Relaxed structures: Pt4GeTe5

Biaxial strain was applied to Pt4GeTe5 in the (11-20) plane. Positive strain is tensile. Indices refer to the conventional cell of the ordered crystal (R-3m). The atoms and the rest of the lattice relaxed, so that the only stress is the imposed one.

Pt4GeTe5 (R-3m), -2.4% biaxial strain in the (11-20) plane, relaxed in r2SCAN:
{"group": "C2/m", "cell": {"a": 6.723, "b": 4.073, "c": 15.842, "beta": 98.13}, "sites": [["Ge", "2a", 0, 0, 0], ["Pt", "4i", 0.0977, 0.5, 0.7953], ["Pt", "4i", 0.1976, 0, 0.5962], ["Te", "2d", 0, 0.5, 0.5], ["Te", "4i", 0.1018, 0, 0.3037], ["Te", "4i", 0.2048, 0.5, 0.1106]]}

Pt4GeTe5 (R-3m), -2.4% biaxial strain in the (11-20) plane, relaxed in PBEsol:
{"group": "C2/m", "cell": {"a": 6.683, "b": 4.056, "c": 15.67, "beta": 98.17}, "sites": [["Ge", "2a", 0, 0, 0], ["Pt", "4i", 0.0975, 0.5, 0.7954], ["Pt", "4i", 0.1971, 0, 0.5957], ["Te", "2d", 0, 0.5, 0.5], ["Te", "4i", 0.1018, 0, 0.3038], ["Te", "4i", 0.2058, 0.5, 0.1113]]}

Pt4GeTe5 (R-3m), -1.2% biaxial strain in the (11-20) plane, relaxed in r2SCAN:
{"group": "C2/m", "cell": {"a": 6.806, "b": 4.023, "c": 16.037, "beta": 98.13}, "sites": [["Ge", "2a", 0, 0, 0], ["Pt", "4i", 0.098, 0.5, 0.7951], ["Pt", "4i", 0.1982, 0, 0.5961], ["Te", "2d", 0, 0.5, 0.5], ["Te", "4i", 0.1015, 0, 0.3038], ["Te", "4i", 0.2044, 0.5, 0.1112]]}

Pt4GeTe5 (R-3m), -1.2% biaxial strain in the (11-20) plane, relaxed in PBEsol:
{"group": "C2/m", "cell": {"a": 6.765, "b": 4.003, "c": 15.862, "beta": 98.17}, "sites": [["Ge", "2a", 0, 0, 0], ["Pt", "4i", 0.098, 0.5, 0.7952], ["Pt", "4i", 0.1979, 0, 0.5957], ["Te", "2d", 0, 0.5, 0.5], ["Te", "4i", 0.1014, 0, 0.3039], ["Te", "4i", 0.2049, 0.5, 0.1118]]}

Pt4GeTe5 (R-3m), +1.2% biaxial strain in the (11-20) plane, relaxed in r2SCAN:
{"group": "C2/m", "cell": {"a": 6.971, "b": 3.933, "c": 16.426, "beta": 98.13}, "sites": [["Ge", "2a", 0, 0, 0], ["Pt", "4i", 0.0984, 0.5, 0.7945], ["Pt", "4i", 0.199, 0, 0.5958], ["Te", "2d", 0, 0.5, 0.5], ["Te", "4i", 0.1017, 0, 0.3041], ["Te", "4i", 0.2035, 0.5, 0.1124]]}

Pt4GeTe5 (R-3m), +1.2% biaxial strain in the (11-20) plane, relaxed in PBEsol:
{"group": "C2/m", "cell": {"a": 6.929, "b": 3.906, "c": 16.248, "beta": 98.17}, "sites": [["Ge", "2a", 0, 0, 0], ["Pt", "4i", 0.0986, 0.5, 0.7945], ["Pt", "4i", 0.1991, 0, 0.5954], ["Te", "2d", 0, 0.5, 0.5], ["Te", "4i", 0.1018, 0, 0.3042], ["Te", "4i", 0.2032, 0.5, 0.113]]}

Pt4GeTe5 (R-3m), +2.4% biaxial strain in the (11-20) plane, relaxed in r2SCAN:
{"group": "C2/m", "cell": {"a": 7.053, "b": 3.89, "c": 16.621, "beta": 98.13}, "sites": [["Ge", "2a", 0, 0, 0], ["Pt", "4i", 0.0983, 0.5, 0.794], ["Pt", "4i", 0.1993, 0, 0.5956], ["Te", "2d", 0, 0.5, 0.5], ["Te", "4i", 0.1034, 0, 0.3042], ["Te", "4i", 0.203, 0.5, 0.1132]]}

Pt4GeTe5 (R-3m), +2.4% biaxial strain in the (11-20) plane, relaxed in PBEsol:
{"group": "C2/m", "cell": {"a": 7.011, "b": 3.86, "c": 16.44, "beta": 98.17}, "sites": [["Ge", "2a", 0, 0, 0], ["Pt", "4i", 0.0988, 0.5, 0.794], ["Pt", "4i", 0.1995, 0, 0.5952], ["Te", "2d", 0, 0.5, 0.5], ["Te", "4i", 0.1031, 0, 0.3043], ["Te", "4i", 0.202, 0.5, 0.1138]]}

Pt4GeTe5 (R-3m), +2.4% biaxial strain in the (11-20) plane, other dimensions held, relaxed in r2SCAN:
{"group": "C2/m", "cell": {"a": 7.053, "b": 3.977, "c": 16.621, "beta": 98.13}, "sites": [["Ge", "2a", 0, 0, 0], ["Pt", "4i", 0.0978, 0.5, 0.7932], ["Pt", "4i", 0.1987, 0, 0.5949], ["Te", "2d", 0, 0.5, 0.5], ["Te", "4i", 0.103, 0, 0.3048], ["Te", "4i", 0.2043, 0.5, 0.1149]]}

Pt4GeTe5 (R-3m), +2.4% biaxial strain in the (11-20) plane, other dimensions held, relaxed in PBEsol:
{"group": "C2/m", "cell": {"a": 7.011, "b": 3.953, "c": 16.44, "beta": 98.17}, "sites": [["Ge", "2a", 0, 0, 0], ["Pt", "4i", 0.098, 0.5, 0.7932], ["Pt", "4i", 0.1987, 0, 0.5944], ["Te", "2d", 0, 0.5, 0.5], ["Te", "4i", 0.1028, 0, 0.305], ["Te", "4i", 0.2039, 0.5, 0.1157]]}
